Crystal record: Co3Pt2Cu3 (P4mm)

The starting structure is that of Ni3Fe (Pm-3m), with Fe replaced by Pt and Ni replaced by equal parts of Co and Cu in one ordered arrangement.

The geometry is from PBEsol (VASP, 500 eV cutoff) under symmetry constraints. Single-point runs followed with r2SCAN (VASP). Values from the machine-learned potential MACE-MPA-0 follow a separate relaxation.

Computing times, on virtual CPUs of a shared server
Method | k-points | One run
PBEsol (VASP) | 11×11×5 | 3.2 min on 2 CPUs
r2SCAN (VASP) | 11×11×5 | 11 min on 6 CPUs
MACE-MPA-0 | n/a | under 1 s on 1 CPU
One run is the wall time to compute the 8-atom cell from scratch, at fixed geometry with those k-points, plus any analysis of its bands, orbitals and charges, which differs between methods.

The density of states is a broadened average over interpolated bands, and can be 20% or more from the value at the Fermi level itself. The spins were started parallel, and another order may lie lower.

The crystal is tetragonal (P4mm). Its primitive cell in POSCAR format:
Co3Pt2Cu3
1.0
3.6451 0 0
0 3.6451 0
0 0 7.2624
Co Cu Pt
3 3 2
Direct
0.5 0.5 0.5203
0.5 0 0.7427
0 0.5 0.7427
0.5 0.5 0.9963
0.5 0 0.2509
0 0.5 0.2509
0 0 0.9945
0 0 0.5018

Property | Method and value
Formation energy (eV/atom) | PBEsol gives −0.043, MACE-MPA-0 gives −0.066
Bulk modulus (GPa) | MACE-MPA-0 gives 170
Density of states within 0.4 eV of E_F (states/eV per atom) | PBEsol gives 0.89, r2SCAN gives 0.64

At 0 K, MACE-MPA-0 finds no imaginary vibration in a supercell of 32 atoms.